Relaxed structures: Zn5SSe4

One point defect at a time was put into Zn5SSe4: Zn vacancy (site 5 of 5); Se vacancy (site 1 of 4); Zn interstitial. The perfect cell has 30 atoms. Its lattice was held, and the atoms relaxed.

Zn5SSe4 (Cm), relaxed in PBE (VASP):
{"group": "Cm", "cell": {"a": 6.955, "b": 4.016, "c": 16.56, "beta": 98.05}, "sites": [["S", "2a", 0.25, 0, 0.7506], ["Se", "2a", 0.0495, 0, 0.1481], ["Se", "2a", 0.148, 0.5, 0.945], ["Se", "2a", 0.3517, 0.5, 0.5545], ["Se", "2a", 0.4506, 0, 0.3513], ["Zn", "2a", 0.0975, 0.5, 0.7934], ["Zn", "2a", 0.2025, 0, 0.6067], ["Zn", "2a", 0.3013, 0.5, 0.4033], ["Zn", "2a", 0.4002, 0, 0.2001], ["Zn", "2a", 0.4987, 0.5, 0.9969]]}

Zn5SSe4 (Cm), relaxed in PBEsol+D3 (SIESTA):
{"group": "Cm", "cell": {"a": 6.824, "b": 3.94, "c": 16.271, "beta": 98.04}, "sites": [["S", "2a", 0.2505, 0, 0.7514], ["Se", "2a", 0.0493, 0, 0.1477], ["Se", "2a", 0.1479, 0.5, 0.944], ["Se", "2a", 0.3517, 0.5, 0.5549], ["Se", "2a", 0.4504, 0, 0.3513], ["Zn", "2a", 0.0974, 0.5, 0.7922], ["Zn", "2a", 0.2027, 0, 0.6078], ["Zn", "2a", 0.3012, 0.5, 0.4038], ["Zn", "2a", 0.4001, 0, 0.2002], ["Zn", "2a", 0.4988, 0.5, 0.9966]]}

A neutral Zn vacancy (site 5 of 5) in Zn5SSe4 (Cm), 30-atom cell, relaxed in PBE (VASP):
29
Lattice="6.0234 3.4776 0 -6.0234 3.4776 0 -2.0078 1.1592 16.397" pbc="T T T"
Zn -0.005 0.003 0.045
Zn -2.001 3.481 0.044
Zn 2.008 3.47 0.044
Se -5.92 3.418 2.486
Se -2.105 3.416 2.484
Se 2.012 3.592 2.484
Zn 0.005 2.316 3.2
Zn -2.003 5.792 3.2
Se -4.018 2.32 5.647
Se -0.002 2.32 5.736
Se -2.011 5.797 5.736
Zn -2.058 1.188 6.547
Zn -4.019 4.58 6.548
Zn 0.048 4.668 6.548
Se -2.009 1.16 9.071
Se -4.017 4.636 9.071
Se 0 4.638 9.071
Zn -6.021 3.476 9.936
Zn -2.011 3.476 9.933
Zn 2.008 3.481 9.933
S -6.025 3.478 12.313
S -2.009 3.479 12.309
S 2.006 3.478 12.309
Zn -4.015 2.318 13.035
Zn -0.001 2.321 13.036
Zn -2.011 5.796 13.036
Se -4.019 2.32 15.524
Se 0 2.314 15.525
Se -2.004 5.798 15.525

A neutral Zn vacancy (site 5 of 5) in Zn5SSe4 (Cm), 30-atom cell, relaxed in PBEsol+D3 (SIESTA):
29
Lattice="5.9096 3.4119 0 -5.9096 3.4119 0 -1.9699 1.1373 16.1111" pbc="T T T"
Zn -5.907 3.411 0.083
Zn -1.97 3.41 0.078
Zn 1.971 3.413 0.078
Se -5.717 3.301 2.501
Se -2.155 3.302 2.496
Se 1.973 3.627 2.496
Zn 0.003 2.273 3.133
Zn -1.967 5.684 3.133
Se -3.941 2.276 5.375
Se -0.002 2.277 5.634
Se -1.973 5.687 5.634
Zn -2.051 1.184 6.412
Zn -3.943 4.457 6.411
Zn 0.079 4.598 6.411
Se -1.975 1.14 8.89
Se -3.943 4.542 8.89
Se 0.005 4.556 8.89
Zn -5.911 3.413 9.776
Zn -1.97 3.413 9.766
Zn 1.969 3.412 9.766
S -5.912 3.413 12.112
S -1.969 3.414 12.099
S 1.968 3.41 12.099
Zn -3.936 2.272 12.798
Zn -0.001 2.28 12.804
Zn -1.975 5.685 12.804
Se -3.933 2.271 15.262
Se 0 2.279 15.266
Se -1.974 5.684 15.266

A neutral Se vacancy (site 1 of 4) in Zn5SSe4 (Cm), 30-atom cell, relaxed in PBE (VASP):
29
Lattice="6.0234 3.4776 0 -6.0234 3.4776 0 -2.0078 1.1592 16.397" pbc="T T T"
Zn 2.368 3.27 0.047
Se -1.966 3.5 2.346
Se 0.002 6.908 2.346
Se 2.036 3.461 2.458
Zn -0.019 2.275 3.202
Zn -3.988 2.357 3.202
Zn -1.944 5.759 3.321
Se -4.014 2.326 5.728
Se -0.006 2.313 5.728
Se -2.016 5.801 5.799
Zn -2.014 1.181 6.609
Zn -4.037 4.631 6.609
Zn 0.008 4.632 6.587
Se -2.042 1.186 9.117
Se -4.056 4.653 9.117
Se -0.038 4.659 9.1
Zn -2.043 3.501 9.979
Zn 1.961 3.505 9.951
Zn -0.038 6.974 9.979
S 1.949 3.512 12.341
S -2.059 3.523 12.368
S -0.065 6.977 12.368
Zn -2.081 5.838 12.803
Zn -0.043 2.361 13.144
Zn 1.949 5.812 13.144
Se -0.069 2.191 15.569
Se -3.94 2.442 15.569
Zn -3.608 5.219 16.213
Zn -2.308 7.471 16.213

A neutral Zn interstitial in Zn5SSe4 (Cm), 30-atom cell, relaxed in PBE (VASP):
31
Lattice="6.0234 3.4776 0 -6.0234 3.4776 0 -2.0078 1.1592 16.397" pbc="T T T"
Se -6.023 3.478 2.35
Se -2.006 3.477 2.429
Se 2.008 3.477 2.35
Zn 0.029 2.302 3.185
Zn -2.008 5.827 3.183
Zn 1.981 5.78 3.183
Se 0.066 2.28 5.645
Se 1.942 5.759 5.643
Se -2.009 5.872 5.643
Zn -2.009 1.159 6.54
Zn -4.015 4.636 6.542
Zn -0.001 4.638 6.54
Zn -2.007 3.477 7.555
Se 4.015 4.57 9.167
Se -4.073 4.67 9.17
Se 0.058 4.671 9.167
Zn -6.024 3.478 10.053
Zn -2.006 3.477 10.109
Zn 2.008 3.478 10.053
S -2.004 3.476 12.401
S 2.008 3.481 12.386
S -0.003 6.953 12.386
Zn 0.019 2.308 13.051
Zn -2.013 5.809 13.051
Zn 1.994 5.794 13.051
Se -4.016 2.33 15.508
Se 0.008 2.314 15.509
Se -2.018 5.79 15.508
Zn 0 4.638 16.299
Zn 4.015 4.636 16.299
Zn -4.016 4.637 16.366

A neutral Zn interstitial in Zn5SSe4 (Cm), 30-atom cell, relaxed in PBEsol+D3 (SIESTA):
31
Lattice="5.9096 3.4119 0 -5.9096 3.4119 0 -1.9699 1.1373 16.1111" pbc="T T T"
Se -5.909 3.412 2.29
Se 1.97 3.411 2.29
Se -1.968 3.411 2.4
Zn 0.036 2.254 3.122
Zn -1.969 5.726 3.12
Zn 1.936 5.666 3.12
Se 0.052 2.245 5.541
Se -1.971 5.744 5.539
Se 1.919 5.659 5.539
Zn 3.939 4.527 6.451
Zn -3.958 4.56 6.458
Zn 0.019 4.561 6.451
Zn -1.97 3.412 7.402
Se 3.937 4.47 9.008
Se -4.008 4.589 9.016
Se 0.067 4.591 9.008
Zn -5.913 3.413 9.915
Zn -1.968 3.411 9.91
Zn 1.967 3.414 9.915
S -1.961 3.407 12.177
S 1.972 3.417 12.201
S -0.004 6.819 12.201
Zn -3.942 2.28 12.805
Zn 0.015 2.266 12.806
Zn -1.976 5.685 12.805
Se -3.938 2.297 15.227
Se 0.011 2.268 15.229
Se -1.988 5.674 15.227
Zn 3.937 4.547 15.993
Zn 0.001 4.553 15.993
Zn -3.944 4.552 16.1
